Relaxed structures: YSi2TaO8

One point defect at a time was put into YSi2TaO8: O vacancy (site 1 of 2); O vacancy (site 2 of 2); Si vacancy (site 1 of 2). The perfect cell has 24 atoms. Its lattice was held, and the atoms relaxed.

A neutral O vacancy (site 1 of 2) in YSi2TaO8 (I-4), 24-atom cell, relaxed in r2SCAN (VASP):
23
Lattice="-2.3689 -2.3689 -5.3227 2.3689 2.3689 -5.3227 4.7378 -4.7378 0" pbc="T T T"
Ta 2.385 -2.423 -10.575
O 1.309 -0.813 -9.977
O 3.51 -3.959 -9.903
O 4.064 -3.568 -7.075
O 0.658 -1.136 -7.111
O 1.501 -3.614 -6.055
O 1.606 1.151 -6.107
O 3.17 -5.847 -6.043
O 3.163 -1.094 -6.038
Si -2.338 -2.378 -5.315
Si 2.35 -2.37 -5.344
Ta 0.027 0.013 -5.338
O 3.594 -3.178 -4.613
O 1.114 -1.563 -4.598
O 1.169 0.7 -3.625
O 3.595 -5.403 -3.535
O 1.161 -4.083 -3.542
O 3.585 -0.67 -3.527
Y 0.037 -2.357 -2.661
Y 4.738 -2.38 -2.66
Si 2.379 -4.736 -2.648
Si 2.289 -0.083 -2.599
O 2.991 -3.474 -1.771

A neutral O vacancy (site 1 of 2) in YSi2TaO8 (I-4), 24-atom cell, relaxed in PBEsol (VASP):
23
Lattice="-2.3684 -2.3684 -5.2879 2.3684 2.3684 -5.2879 4.7368 -4.7368 0" pbc="T T T"
Ta 2.383 -2.423 -10.508
O 1.318 -0.815 -9.904
O 3.505 -3.951 -9.825
O 4.051 -3.572 -7.021
O 0.669 -1.134 -7.05
O 1.599 1.15 -6.084
O 3.174 -5.845 -6.02
O 1.489 -3.613 -6.031
O 3.166 -1.088 -6.01
Si -2.338 -2.379 -5.278
Si 2.348 -2.369 -5.31
Ta 0.028 0.011 -5.302
O 3.595 -3.184 -4.571
O 1.113 -1.557 -4.547
O 1.171 0.715 -3.612
O 3.601 -5.414 -3.525
O 1.159 -4.071 -3.529
O 3.588 -0.677 -3.509
Si 2.381 -4.736 -2.631
Y 0.032 -2.363 -2.645
Y 4.735 -2.379 -2.645
Si 2.281 -0.093 -2.568
O 2.999 -3.466 -1.751

A neutral O vacancy (site 2 of 2) in YSi2TaO8 (I-4), 24-atom cell, relaxed in r2SCAN (VASP):
23
Lattice="-2.3689 -2.3689 -5.3227 2.3689 2.3689 -5.3227 4.7378 -4.7378 0" pbc="T T T"
O 3.508 -3.947 -9.907
O 1.289 -0.784 -9.938
Y 2.369 -0.027 -7.976
O 4.094 -3.609 -7.121
O 0.658 -1.171 -7.086
O 3.171 -5.842 -6.065
O 1.572 1.136 -6.063
O 1.53 -3.589 -6.012
O 3.164 -1.099 -6.014
Ta 4.691 -4.655 -5.352
Si -2.351 -2.363 -5.332
Si 2.234 -2.268 -5.18
O 3.617 -3.165 -4.627
O 3.61 -5.414 -3.572
O 1.163 0.569 -3.603
O 1.165 -4.077 -3.541
O 3.614 -0.668 -3.54
Si 2.389 -4.75 -2.675
Y 4.748 -2.386 -2.668
Si 2.383 -0.026 -2.66
O 3.046 -3.539 -1.773
O 1.7 -1.242 -1.794
Ta 2.374 -2.383 -0.013

A neutral O vacancy (site 2 of 2) in YSi2TaO8 (I-4), 24-atom cell, relaxed in PBEsol (VASP):
23
Lattice="-2.3684 -2.3684 -5.2879 2.3684 2.3684 -5.2879 4.7368 -4.7368 0" pbc="T T T"
O 1.295 -0.788 -9.862
O 3.505 -3.939 -9.828
Y 2.366 -0.03 -7.921
O 4.087 -3.619 -7.074
O 0.674 -1.171 -7.017
O 3.176 -5.837 -6.039
O 1.525 -3.59 -5.988
O 3.17 -1.098 -5.987
O 1.565 1.132 -6.034
Ta 4.687 -4.651 -5.314
Si -2.35 -2.362 -5.297
Si 2.217 -2.256 -5.133
O 3.615 -3.167 -4.589
O 3.62 -5.424 -3.562
O 1.159 0.58 -3.584
O 1.163 -4.061 -3.531
O 3.615 -0.677 -3.526
Si 2.391 -4.751 -2.661
Y 4.745 -2.383 -2.651
Si 2.383 -0.025 -2.636
O 3.058 -3.536 -1.753
O 1.686 -1.249 -1.774
Ta 2.374 -2.383 -0.015

A neutral Si vacancy (site 1 of 2) in YSi2TaO8 (I-4), 24-atom cell, spin-polarized, relaxed in r2SCAN (VASP):
23
Lattice="-2.3689 -2.3689 -5.3227 2.3689 2.3689 -5.3227 4.7378 -4.7378 0" pbc="T T T"
O 3.457 -3.902 -9.861
O 1.152 -0.727 -9.878
Y 2.369 0 -7.963
O 0.623 -1.134 -7.083
O 4.001 -3.694 -6.882
O 3.083 -5.937 -6.135
O 1.655 -3.539 -6.135
O 3.21 -1.104 -6.06
O 1.528 1.104 -6.06
Ta 0.008 -4.672 -5.334
Si 2.468 -2.376 -5.323
Si 7.008 -2.362 -5.323
Ta -0.008 -0.066 -5.334
O 1.216 -1.642 -4.556
O 3.649 -3.204 -4.538
O 3.664 -5.494 -3.765
O 1.074 -3.981 -3.765
O 3.617 -0.607 -3.547
O 1.121 0.607 -3.547
Y 4.738 -2.369 -2.69
Si 2.369 0 -2.664
O 1.746 -1.235 -1.761
O 3.106 -3.412 -1.559

A neutral Si vacancy (site 1 of 2) in YSi2TaO8 (I-4), 24-atom cell, spin-polarized, relaxed in PBEsol (VASP):
23
Lattice="-2.3684 -2.3684 -5.2879 2.3684 2.3684 -5.2879 4.7368 -4.7368 0" pbc="T T T"
O 1.119 -0.76 -9.82
O 3.462 -3.901 -9.74
O 0.624 -1.126 -7.04
O 3.955 -3.701 -6.771
O 3.094 -5.968 -6.13
O 1.643 -3.505 -6.13
O 3.228 -1.101 -6.044
O 1.509 1.101 -6.044
Ta 0.026 -4.66 -5.286
Si 2.497 -2.379 -5.295
Si 6.976 -2.357 -5.295
Ta -0.026 -0.077 -5.286
O 3.643 -3.204 -4.452
O 1.249 -1.609 -4.532
O 3.689 -5.533 -3.776
O 1.048 -3.941 -3.776
O 3.62 -0.619 -3.542
O 1.117 0.619 -3.542
Si 2.368 0 -2.655
Y 0 -2.368 -2.648
Y 4.737 -2.368 -2.649
O 1.745 -1.243 -1.752
O 3.15 -3.404 -1.483
